Relaxed structures: W2Mo2S7Se

Sheets with different numbers of (100) layers were taken from layered W2Mo2S7Se, stacked as in the bulk. Indices refer to the conventional cell of the ordered crystal (Pm). Each sheet stands free in vacuum, and its atoms and in-plane lattice relaxed.

W2Mo2S7Se (Pm), relaxed in PBE+D3(BJ) (VASP):
{"group": "Pm", "cell": {"a": 6.345, "b": 3.171, "c": 10.981, "beta": 106.71}, "sites": [["Mo", "1a", 0.003, 0, 0.5021], ["Mo", "1a", 0.0057, 0, 0.9996], ["S", "1a", 0.2603, 0, 0.2094], ["S", "1a", 0.2638, 0, 0.7108], ["S", "1a", 0.7466, 0, 0.122], ["S", "1a", 0.7482, 0, 0.6275], ["S", "1b", 0.2559, 0.5, 0.4592], ["S", "1b", 0.2642, 0.5, 0.9606], ["S", "1b", 0.7484, 0.5, 0.8746], ["Se", "1b", 0.7191, 0.5, 0.3705], ["W", "1b", 0.0024, 0.5, 0.2489], ["W", "1b", 0.0066, 0.5, 0.7522]]}

A sheet of W2Mo2S7Se (Pm), 1 layer, relaxed in PBE+D3(BJ) (VASP):
12
Lattice="10.9832 0 0 0 3.1714 0 0 0 16.3126" pbc="T T F"
S 3.666 0 6.511
S 9.14 0 6.504
S 0.909 1.586 6.485
S 6.402 1.586 6.56
Mo 1.815 0 8.056
Mo 7.332 0 8.104
W 4.555 1.586 8.094
W 10.076 1.586 8.061
S 3.62 0 9.645
S 9.185 0 9.639
S 0.913 1.586 9.623
Se 6.401 1.586 9.838

A sheet of W2Mo2S7Se (Pm), 2 layers, relaxed in PBE+D3(BJ) (VASP):
24
Lattice="10.981 0 0 0 3.1707 0 0 0 22.3897" pbc="T T F"
S 3.659 0 6.49
S 9.15 0 6.485
S 0.911 1.585 6.477
S 6.4 1.585 6.528
Mo 1.817 0 8.047
W 10.076 1.585 8.05
Mo 7.333 0 8.071
W 4.555 1.585 8.068
S 3.629 0 9.624
S 9.176 0 9.62
S 0.913 1.585 9.613
Se 6.405 1.585 9.796
S 5.482 0 12.62
S 10.964 0 12.597
S 2.734 1.585 12.585
S 8.227 1.585 12.657
Mo 3.636 0 14.159
Mo 9.156 0 14.197
W 0.916 1.585 14.154
W 6.38 1.585 14.194
S 0.026 0 15.731
S 5.444 0 15.746
S 2.731 1.585 15.723
Se 8.228 1.585 15.932
